Relaxed structures: Li6NCl3

In Li6NCl3, one Cl atom in 12 (site 1 of 2) was replaced by S or Se. All runs used one cell of 40 atoms, in which the atoms and the lattice relaxed.

Li6NCl3 (P-3m1), relaxed in r2SCAN (VASP):
{"group": "P-3m1", "cell": {"a": 3.615, "c": 12.412}, "sites": [["Cl", "1b", 0, 0, 0.5], ["Cl", "2d", "1/3", "2/3", 0.2637], ["Li", "2c", 0, 0, 0.1538], ["Li", "2d", "1/3", "2/3", 0.0195], ["Li", "2d", "1/3", "2/3", 0.6181], ["N", "1a", 0, 0, 0]]}

S substituting for Cl (site 1 of 2) in Li6NCl3 (P-3m1), 1 in 12, spin-polarized, relaxed in PBEsol (Quantum ESPRESSO):
{"group": "P-3m1", "cell": {"a": 7.23, "c": 12.253}, "sites": [["Cl", "2d", "1/3", "2/3", 0.258], ["Cl", "3f", 0, 0.5, 0.5], ["Cl", "6i", 0.1685, 0.3371, 0.7455], ["Li", "2c", 0, 0, 0.1596], ["Li", "2d", "1/3", "2/3", 0.0311], ["Li", "2d", "1/3", "2/3", 0.6132], ["Li", "6i", 0.0037, 0.5019, 0.1591], ["Li", "6i", 0.156, 0.312, 0.3948], ["Li", "6i", 0.1667, 0.3334, 0.9667], ["N", "1a", 0, 0, 0], ["N", "3e", 0, 0.5, 0], ["S", "1b", 0, 0, 0.5]]}

S substituting for Cl (site 1 of 2) in Li6NCl3 (P-3m1), 1 in 12, spin-polarized, relaxed in HSE06 (VASP) (doubtful):
{"group": "P-3m1", "cell": {"a": 7.268, "c": 12.321}, "sites": [["Cl", "2d", "1/3", "2/3", 0.2552], ["Cl", "3f", 0, 0.5, 0.5], ["Cl", "6i", 0.1685, 0.3369, 0.7465], ["Li", "2c", 0, 0, 0.1585], ["Li", "2d", "1/3", "2/3", 0.0313], ["Li", "2d", "1/3", "2/3", 0.6142], ["Li", "6i", 0.003, 0.5015, 0.1578], ["Li", "6i", 0.1555, 0.311, 0.3962], ["Li", "6i", 0.1669, 0.3337, 0.9677], ["N", "1a", 0, 0, 0], ["N", "3e", 0, 0.5, 0], ["S", "1b", 0, 0, 0.5]]}

Se substituting for Cl (site 1 of 2) in Li6NCl3 (P-3m1), 1 in 12, spin-polarized, relaxed in r2SCAN (VASP):
{"group": "P-3m1", "cell": {"a": 7.281, "c": 12.32}, "sites": [["Cl", "2d", "1/3", "2/3", 0.2572], ["Cl", "3f", 0, 0.5, 0.5], ["Cl", "6i", 0.1691, 0.3383, 0.7486], ["Li", "2c", 0, 0, 0.1596], ["Li", "2d", "1/3", "2/3", 0.0303], ["Li", "2d", "1/3", "2/3", 0.6135], ["Li", "6i", 0.0014, 0.5007, 0.1583], ["Li", "6i", 0.1615, 0.323, 0.3909], ["Li", "6i", 0.1664, 0.3329, 0.9666], ["N", "1a", 0, 0, 0], ["N", "3e", 0, 0.5, 0], ["Se", "1b", 0, 0, 0.5]]}

Se substituting for Cl (site 1 of 2) in Li6NCl3 (P-3m1), 1 in 12, spin-polarized, relaxed in PBEsol (Quantum ESPRESSO):
{"group": "P-3m1", "cell": {"a": 7.259, "c": 12.299}, "sites": [["Cl", "2d", "1/3", "2/3", 0.2587], ["Cl", "3f", 0, 0.5, 0.5], ["Cl", "6i", 0.1693, 0.3386, 0.7477], ["Li", "2c", 0, 0, 0.1596], ["Li", "2d", "1/3", "2/3", 0.0295], ["Li", "2d", "1/3", "2/3", 0.6136], ["Li", "6i", 0.0027, 0.5013, 0.1581], ["Li", "6i", 0.1621, 0.3241, 0.3915], ["Li", "6i", 0.1664, 0.3328, 0.9666], ["N", "1a", 0, 0, 0], ["N", "3e", 0, 0.5, 0], ["Se", "1b", 0, 0, 0.5]]}

Se substituting for Cl (site 1 of 2) in Li6NCl3 (P-3m1), 1 in 12, spin-polarized, relaxed in HSE06 (VASP) (doubtful):
{"group": "P-3m1", "cell": {"a": 7.296, "c": 12.37}, "sites": [["Cl", "2d", "1/3", "2/3", 0.2567], ["Cl", "3f", 0, 0.5, 0.5], ["Cl", "6i", 0.1693, 0.3385, 0.7494], ["Li", "2c", 0, 0, 0.1581], ["Li", "2d", "1/3", "2/3", 0.0283], ["Li", "2d", "1/3", "2/3", 0.6161], ["Li", "6i", 0.0022, 0.5011, 0.1569], ["Li", "6i", 0.1618, 0.3235, 0.3927], ["Li", "6i", 0.1664, 0.3327, 0.9677], ["N", "1a", 0, 0, 0], ["N", "3e", 0, 0.5, 0], ["Se", "1b", 0, 0, 0.5]]}
